Relaxed structures: C8H9NO

In C8H9NO, every O atom was replaced by S, Se or Te. Each began in the structure of C8H9NO, and the atoms and the lattice relaxed within its symmetry.

C8H9NO (P-1), relaxed in HSE06+D3 (VASP):
{"group": "P-1", "cell": {"a": 6.613, "b": 6.791, "c": 7.882, "alpha": 93.67, "beta": 102.3, "gamma": 91.79}, "sites": [["C", "2i", 0.1086, 0.4379, 0.8112], ["C", "2i", 0.1373, 0.6071, 0.7285], ["C", "2i", 0.2097, 0.8923, 0.4779], ["C", "2i", 0.2255, 0.1192, 0.9358], ["C", "2i", 0.2624, 0.3016, 0.8479], ["C", "2i", 0.3237, 0.642, 0.6777], ["C", "2i", 0.4496, 0.3422, 0.8007], ["C", "2i", 0.4805, 0.5099, 0.7166], ["H", "2i", 0.0157, 0.7117, 0.7045], ["H", "2i", 0.0374, 0.5885, 0.1504], ["H", "2i", 0.0543, 0.8242, 0.4636], ["H", "2i", 0.0725, 0.051, 0.8792], ["H", "2i", 0.2333, 0.1516, 0.0748], ["H", "2i", 0.3396, 0.0101, 0.9227], ["H", "2i", 0.3744, 0.4622, 0.3227], ["H", "2i", 0.427, 0.7601, 0.1714], ["H", "2i", 0.4916, 0.142, 0.4057], ["N", "2i", 0.358, 0.8072, 0.587], ["O", "2i", 0.2396, 0.036, 0.3958]]}

C8H9NO (P-1), relaxed in rVV10 (our DFT code):
{"group": "P-1", "cell": {"a": 6.592, "b": 6.789, "c": 7.754, "alpha": 94.87, "beta": 102.66, "gamma": 91.23}, "sites": [["C", "2i", 0.1062, 0.4382, 0.8117], ["C", "2i", 0.1349, 0.6078, 0.7286], ["C", "2i", 0.2061, 0.893, 0.4753], ["C", "2i", 0.2249, 0.1183, 0.9379], ["C", "2i", 0.2625, 0.3006, 0.8493], ["C", "2i", 0.3241, 0.6414, 0.6783], ["C", "2i", 0.4523, 0.3399, 0.8026], ["C", "2i", 0.4835, 0.508, 0.7181], ["H", "2i", 0.012, 0.7137, 0.704], ["H", "2i", 0.0414, 0.5876, 0.1501], ["H", "2i", 0.0492, 0.8253, 0.4607], ["H", "2i", 0.0703, 0.0496, 0.8784], ["H", "2i", 0.2316, 0.1533, 0.0804], ["H", "2i", 0.3408, 0.0076, 0.9254], ["H", "2i", 0.3698, 0.4649, 0.3209], ["H", "2i", 0.4229, 0.7637, 0.1688], ["H", "2i", 0.4897, 0.1428, 0.4064], ["N", "2i", 0.3578, 0.8068, 0.5863], ["O", "2i", 0.2355, 0.0375, 0.3923]]}

C8H9NO (P-1), relaxed in r2SCAN+D3(BJ) (our DFT code):
{"group": "P-1", "cell": {"a": 6.594, "b": 6.767, "c": 7.739, "alpha": 94.77, "beta": 102.64, "gamma": 91.61}, "sites": [["C", "2i", 0.1077, 0.4374, 0.8106], ["C", "2i", 0.1364, 0.607, 0.7281], ["C", "2i", 0.2073, 0.8939, 0.4783], ["C", "2i", 0.2252, 0.1188, 0.9358], ["C", "2i", 0.2628, 0.3009, 0.8476], ["C", "2i", 0.3241, 0.6415, 0.6777], ["C", "2i", 0.4512, 0.3411, 0.8009], ["C", "2i", 0.4823, 0.5091, 0.7169], ["H", "2i", 0.0145, 0.7119, 0.7039], ["H", "2i", 0.0388, 0.5893, 0.1513], ["H", "2i", 0.0509, 0.8271, 0.4652], ["H", "2i", 0.0708, 0.051, 0.8775], ["H", "2i", 0.2336, 0.1535, 0.0778], ["H", "2i", 0.3389, 0.0085, 0.9221], ["H", "2i", 0.3721, 0.4627, 0.3221], ["H", "2i", 0.4249, 0.7616, 0.1707], ["H", "2i", 0.4911, 0.1438, 0.4076], ["N", "2i", 0.3579, 0.8067, 0.5867], ["O", "2i", 0.2372, 0.0376, 0.3966]]}

C8H9NS (P-1), relaxed in HSE06+D3 (VASP):
{"group": "P-1", "cell": {"a": 6.174, "b": 7.621, "c": 8.534, "alpha": 93.28, "beta": 103.3, "gamma": 91.74}, "sites": [["C", "2i", 0.1346, 0.7926, 0.5093], ["C", "2i", 0.1498, 0.2277, 0.9595], ["C", "2i", 0.3159, 0.2529, 0.8589], ["C", "2i", 0.3693, 0.7036, 0.3277], ["C", "2i", 0.3703, 0.4184, 0.8148], ["C", "2i", 0.4205, 0.8704, 0.284], ["C", "2i", 0.4235, 0.1098, 0.8077], ["C", "2i", 0.4743, 0.5593, 0.2771], ["H", "2i", 0.0287, 0.1207, 0.9076], ["H", "2i", 0.0594, 0.3466, 0.9714], ["H", "2i", 0.16, 0.5447, 0.4229], ["H", "2i", 0.1958, 0.9271, 0.5046], ["H", "2i", 0.231, 0.1935, 0.081], ["H", "2i", 0.2893, 0.5325, 0.852], ["H", "2i", 0.3372, 0.9842, 0.319], ["H", "2i", 0.3837, 0.9794, 0.8407], ["H", "2i", 0.4352, 0.4296, 0.3115], ["N", "2i", 0.2141, 0.6734, 0.4218], ["S", "2i", 0.0418, 0.2465, 0.3767]]}

C8H9NS (P-1), relaxed in rVV10 (our DFT code):
{"group": "P-1", "cell": {"a": 6.106, "b": 7.55, "c": 8.496, "alpha": 93.51, "beta": 104.35, "gamma": 91.72}, "sites": [["C", "2i", 0.1397, 0.7958, 0.5118], ["C", "2i", 0.1456, 0.2297, 0.9655], ["C", "2i", 0.3118, 0.2547, 0.8632], ["C", "2i", 0.3648, 0.4228, 0.8173], ["C", "2i", 0.3715, 0.7024, 0.3255], ["C", "2i", 0.4211, 0.8717, 0.2799], ["C", "2i", 0.4218, 0.1087, 0.8129], ["C", "2i", 0.4788, 0.5551, 0.2759], ["H", "2i", 0.0228, 0.119, 0.914], ["H", "2i", 0.0518, 0.3498, 0.9762], ["H", "2i", 0.1583, 0.542, 0.4217], ["H", "2i", 0.2047, 0.9318, 0.5087], ["H", "2i", 0.2319, 0.1977, 0.0896], ["H", "2i", 0.2815, 0.5385, 0.8536], ["H", "2i", 0.3347, 0.9868, 0.3139], ["H", "2i", 0.3826, 0.9768, 0.8472], ["H", "2i", 0.4408, 0.4239, 0.312], ["N", "2i", 0.2156, 0.6731, 0.4214], ["S", "2i", 0.0391, 0.2431, 0.3717]]}

C8H9NS (P-1), relaxed in r2SCAN+D3(BJ) (our DFT code):
{"group": "P-1", "cell": {"a": 6.152, "b": 7.565, "c": 8.413, "alpha": 93.18, "beta": 104.22, "gamma": 91.76}, "sites": [["C", "2i", 0.1358, 0.795, 0.5097], ["C", "2i", 0.1475, 0.2276, 0.9609], ["C", "2i", 0.3132, 0.2532, 0.8594], ["C", "2i", 0.3687, 0.4204, 0.8154], ["C", "2i", 0.371, 0.7038, 0.3276], ["C", "2i", 0.4201, 0.1083, 0.8081], ["C", "2i", 0.4236, 0.8722, 0.2842], ["C", "2i", 0.475, 0.5574, 0.2768], ["H", "2i", 0.0238, 0.1208, 0.9065], ["H", "2i", 0.0588, 0.3477, 0.9747], ["H", "2i", 0.161, 0.5441, 0.4239], ["H", "2i", 0.1968, 0.9305, 0.5047], ["H", "2i", 0.2307, 0.1903, 0.084], ["H", "2i", 0.2883, 0.5353, 0.853], ["H", "2i", 0.3406, 0.9869, 0.3193], ["H", "2i", 0.3789, 0.9771, 0.8412], ["H", "2i", 0.4344, 0.427, 0.3113], ["N", "2i", 0.2152, 0.674, 0.422], ["S", "2i", 0.0415, 0.2454, 0.3749]]}

C8H9NSe (P-1), relaxed in HSE06+D3 (VASP):
{"group": "P-1", "cell": {"a": 6.225, "b": 7.903, "c": 8.634, "alpha": 93.13, "beta": 106.76, "gamma": 92.25}, "sites": [["C", "2i", 0.1455, 0.7932, 0.5142], ["C", "2i", 0.1881, 0.226, 0.9572], ["C", "2i", 0.3448, 0.2501, 0.8564], ["C", "2i", 0.3565, 0.7076, 0.3288], ["C", "2i", 0.3923, 0.4093, 0.8091], ["C", "2i", 0.3999, 0.8677, 0.2814], ["C", "2i", 0.4514, 0.1129, 0.8093], ["C", "2i", 0.4604, 0.5692, 0.2825], ["H", "2i", 0.0781, 0.331, 0.9506], ["H", "2i", 0.0841, 0.1082, 0.919], ["H", "2i", 0.1553, 0.5546, 0.4237], ["H", "2i", 0.2078, 0.923, 0.5113], ["H", "2i", 0.2817, 0.2185, 0.0848], ["H", "2i", 0.3112, 0.5185, 0.8424], ["H", "2i", 0.3158, 0.9764, 0.3124], ["H", "2i", 0.416, 0.9877, 0.8445], ["H", "2i", 0.4277, 0.4449, 0.3207], ["N", "2i", 0.2112, 0.6788, 0.4242], ["Se", "2i", 0.0302, 0.2478, 0.3568]]}

C8H9NSe (P-1), relaxed in r2SCAN+D3(BJ) (our DFT code):
{"group": "P-1", "cell": {"a": 6.285, "b": 7.897, "c": 8.343, "alpha": 92.16, "beta": 109.0, "gamma": 92.83}, "sites": [["C", "2i", 0.1429, 0.7963, 0.5158], ["C", "2i", 0.197, 0.2251, 0.96], ["C", "2i", 0.3505, 0.2484, 0.8567], ["C", "2i", 0.3539, 0.7107, 0.3304], ["C", "2i", 0.4005, 0.408, 0.8074], ["C", "2i", 0.4008, 0.8715, 0.282], ["C", "2i", 0.452, 0.11, 0.8099], ["C", "2i", 0.4535, 0.5711, 0.2851], ["H", "2i", 0.0897, 0.331, 0.9512], ["H", "2i", 0.0903, 0.1076, 0.9202], ["H", "2i", 0.1568, 0.5565, 0.429], ["H", "2i", 0.2008, 0.9269, 0.5093], ["H", "2i", 0.2943, 0.2166, 0.0943], ["H", "2i", 0.3211, 0.9809, 0.3129], ["H", "2i", 0.3225, 0.5175, 0.8401], ["H", "2i", 0.4133, 0.9849, 0.8459], ["H", "2i", 0.4176, 0.4469, 0.3246], ["N", "2i", 0.2099, 0.6816, 0.4269], ["Se", "2i", 0.0286, 0.248, 0.3518]]}

C8H9NTe (P-1), relaxed in rVV10 (our DFT code):
{"group": "P-1", "cell": {"a": 6.334, "b": 8.302, "c": 8.394, "alpha": 85.73, "beta": 87.26, "gamma": 68.88}, "sites": [["C", "2i", 0.0198, 0.3272, 0.2867], ["C", "2i", 0.1107, 0.277, 0.1349], ["C", "2i", 0.161, 0.2818, 0.4191], ["C", "2i", 0.2656, 0.9689, 0.772], ["C", "2i", 0.3419, 0.1837, 0.1178], ["C", "2i", 0.3595, 0.4786, 0.7958], ["C", "2i", 0.3916, 0.1881, 0.3995], ["C", "2i", 0.4865, 0.137, 0.2488], ["H", "2i", 0.0023, 0.3073, 0.0313], ["H", "2i", 0.0894, 0.3224, 0.5365], ["H", "2i", 0.1658, 0.9528, 0.6751], ["H", "2i", 0.197, 0.9344, 0.8868], ["H", "2i", 0.2396, 0.1078, 0.7707], ["H", "2i", 0.268, 0.5731, 0.5685], ["H", "2i", 0.2939, 0.484, 0.9189], ["H", "2i", 0.4129, 0.1469, 0.9994], ["H", "2i", 0.5, 0.1567, 0.503], ["N", "2i", 0.2127, 0.5727, 0.6869], ["Te", "2i", 0.3116, 0.6793, 0.2464]]}

C8H9NTe (P-1), relaxed in r2SCAN+D3(BJ) (our DFT code):
{"group": "P-1", "cell": {"a": 6.56, "b": 8.199, "c": 8.299, "alpha": 87.71, "beta": 87.38, "gamma": 66.75}, "sites": [["C", "2i", 0.0126, 0.3304, 0.2861], ["C", "2i", 0.1103, 0.2807, 0.1335], ["C", "2i", 0.1439, 0.2856, 0.4213], ["C", "2i", 0.2815, 0.9601, 0.7657], ["C", "2i", 0.3384, 0.1889, 0.1188], ["C", "2i", 0.3601, 0.4771, 0.7969], ["C", "2i", 0.3714, 0.1937, 0.404], ["C", "2i", 0.4731, 0.1435, 0.2526], ["H", "2i", 0.0101, 0.3105, 0.0275], ["H", "2i", 0.0664, 0.3258, 0.5392], ["H", "2i", 0.1944, 0.9425, 0.6633], ["H", "2i", 0.2136, 0.9224, 0.8766], ["H", "2i", 0.2444, 0.1023, 0.7716], ["H", "2i", 0.2728, 0.5689, 0.5706], ["H", "2i", 0.2934, 0.484, 0.9199], ["H", "2i", 0.4149, 0.1523, 0], ["H", "2i", 0.4719, 0.1626, 0.5098], ["N", "2i", 0.2168, 0.5703, 0.6883], ["Te", "2i", 0.3166, 0.6806, 0.2465]]}
